InCu2AuSn2 (I4mm)

InCu2AuSn2 was modelled from AgCu2AuSn2 (I4mm; itself made from CuAuSn by substitution) by replacing Ag by In.

GPAW relaxed the cell in PBEsol, with GPAW's PBE PAW data sets, plane waves to 600 eV, Gaussian smearing of 0.1 eV. A copy was also relaxed with the machine-learned potential PET-OMat-S and PBE (VASP).

Computing times, on virtual CPUs of a shared server
Method | k-points | One run
PBEsol (GPAW) | 9×9×9 | 91 s on 8 CPUs
PBE (VASP) | 9×9×9 | not given
LAK (VASP) | 9×9×9 | not given
PET-OMat-S | n/a | under 1 s on 1 CPU
One run is the wall time to compute the 6-atom cell from scratch, at fixed geometry with those k-points, plus any analysis of its bands, orbitals and charges, which differs between methods.

A machine-learned potential finds that this structure, once disturbed, distorts and gains at least 6 meV per atom. The density of states is a broadened average over interpolated bands, and can be 20% or more from the value at the Fermi level itself.

{"space_group": "I4mm (No. 107)", "abc_angstrom": [4.277, 4.277, 12.518], "angles": [90, 90, 90], "sites": [["Cu", "4b", 0, 0.5, 0.4992], ["In", "2a", 0, 0, 0.128], ["Sn", "2a", 0, 0, 0.3574], ["Sn", "2a", 0, 0, 0.6483], ["Au", "2a", 0, 0, 0.8677]]}

Property | PBEsol | PET-OMat-S | PBE
Formation energy (eV/atom) | −0.040 | −0.030 | −0.003
Volume per atom (Å³) | 19.08 | 20.05 | 20.29
Density of states at E_F (states/eV per atom) | 0.38 | n/a | 0.43

It has no band gap in PBEsol.

At 0 K, PET-OMat-S finds it unstable, with imaginary vibration at the zone centre (down to 27i cm⁻¹).